LiNi2 (Imma)

LiNi2 was built from MgPd2 (Pnma) by replacing Pd by Ni, then replacing Mg by Li.

The geometry is from r2SCAN (500 eV cutoff) under symmetry constraints. Values from the hybrid HSE06 and PBEsol follow a separate relaxation.

Computing times, on virtual CPUs of a shared AMD EPYC server
Method | k-points | One run
r2SCAN | 6×8×4 | 2 min on 1 CPU
PBEsol | 6×8×4 | 72 s on 1 CPU
r2SCAN+rVV10 | 6×8×4 | 80 s on 1 CPU
HSE06 | 6×8×4 | 1.8 min on 12 CPUs
HSE12s | 6×8×4 | 2.9 min on 12 CPUs
PBEsol+DMFT (w2dynamics) | 10×10×10 | not given
One run is the wall time to compute the 12-atom cell from scratch, at fixed geometry with those k-points, plus any analysis of its bands, orbitals and charges, which differs between methods. DMFT's k-points and times are for primitive cells, which can have fewer atoms, and one run covers its bands and all the iterations of its loop.

A machine-learned potential finds that this structure, once disturbed, distorts and gains at least 40 meV per atom. r2SCAN tends to overstate a metal's moments. HSE06 tends to make a metal's bands too wide and its moments too large, so a GGA is often nearer to measurement. The density of states is a broadened average over interpolated bands, and can be 20% or more from the value at the Fermi level itself. Bulk LiNi2 was computed with parallel spins. At its relaxed geometry under PBEsol, one antiparallel start ends within 15 meV per magnetic atom, so the true order is left open. That test may not hold for r2SCAN, which finds much larger moments.

data_LiNi2
_symmetry_space_group_name_H-M 'Imma'
_symmetry_Int_Tables_number 74
_cell_length_a 3.956
_cell_length_b 4.751
_cell_length_c 6.783
_cell_angle_alpha 90
_cell_angle_beta 90
_cell_angle_gamma 90
loop_
_atom_site_label
_atom_site_fract_x
_atom_site_fract_y
_atom_site_fract_z
Li1 0 0.25 0.6698
Ni1 0 0 0
Ni2 0 0.25 0.3326

Method | Formation energy (eV/atom) | Spin moment per atom (μB) | Volume per atom (Å³) | Density of states within 0.4 eV of E_F (states/eV per atom)
r2SCAN | 0.072 | 0.35 | 10.63 | 0.73
HSE06 | −0.012 | 0.44 | 11.18 | 0.19
PBEsol | 0.053 | 0.26 | 10.45 | 0.97

It has no band gap in r2SCAN, and the states at the Fermi level are mainly Ni d. It has none in HSE06 or HSE12s either. The hybrid HSE12s in a DFT program disagrees on the spin moment per atom, giving 0.63 μB. Dynamical mean-field theory (PBEsol+DMFT in w2dynamics; U = 8.5 eV and J = 0.93 eV on Ni d) describes the paramagnet at 600 K. Such results depend on U and J. The paramagnet is a Fermi liquid. It has a mass enhancement of 2.2 and no large unscreened d moment.

At 0 K, r2SCAN finds a vibration that is very soft or unstable. In r2SCAN it is unstable against its elements.